Orthorhombic Pb3CdTe4 from first principles

Pb3CdTe4 was derived from Pb3CdTe4 (P4/mmm; itself made from PbTe by substitution) by rearranging the Cd and Pb atoms into a pattern of space group Imma.

Method
We optimised the atoms and lattice with plane-wave r2SCAN in VASP, keeping the symmetry. We then ran the hybrid HSEsol (VASP) on the result. For comparison we relaxed it with PBEsol (VASP).

Computing times, on virtual CPUs of a shared Intel Xeon server
Method | k-points | One run
r2SCAN (VASP) | 5×5×5 | not given
r2SCAN (GPAW) | 5×5×5 | 1.9 h on 8 CPUs
PBEsol (VASP) | 5×5×5 | not given
HSEsol (VASP) | 3×3×3 | not given
One run is the wall time to compute the 16-atom cell from scratch, at fixed geometry with those k-points, plus any analysis of its bands, orbitals and charges, which differs between methods.

A machine-learned potential finds that this structure, once disturbed, distorts and gains at least 7 meV per atom. Spin-orbit coupling is left out of the properties listed below, though the crystal holds Pb and Te.

Structure
The crystal is orthorhombic (Imma). Its primitive cell in extended XYZ format, in Å:
16
Lattice="-4.5802 4.5802 0 -4.5733 -4.5733 0 4.5768 -0.0035 12.7235" pbc="T T T"
Cd -2.287 -2.287 6.331
Cd 0 0 3.211
Pb -2.29 2.29 6.326
Pb -4.577 0.003 3.216
Pb 0 0 9.458
Pb -4.577 0.003 9.542
Pb -2.287 -2.287 0.085
Pb -2.29 2.29 0.001
Te 0 0 0.229
Te 0 0 12.666
Te -2.287 -2.287 3.371
Te -2.29 2.29 3.14
Te 0 0 6.172
Te -4.577 0.003 6.403
Te -2.287 -2.287 9.314
Te -2.29 2.29 9.601

Cd has 6 Te at 2.96 to 3.24 Å.

Properties
Property | Method and value
Band gap (eV) | r2SCAN gives 0.27, HSEsol gives 0.42, PBEsol gives 0.00
Formation energy (eV/atom) | r2SCAN gives −0.469, PBEsol gives −0.329
Volume per atom (Å³) | r2SCAN gives 33.31, PBEsol gives 31.91

Stability
At 0 K, the machine-learned potential PET-OMat-S finds it unstable, with imaginary vibration at the zone centre (down to 49i cm⁻¹).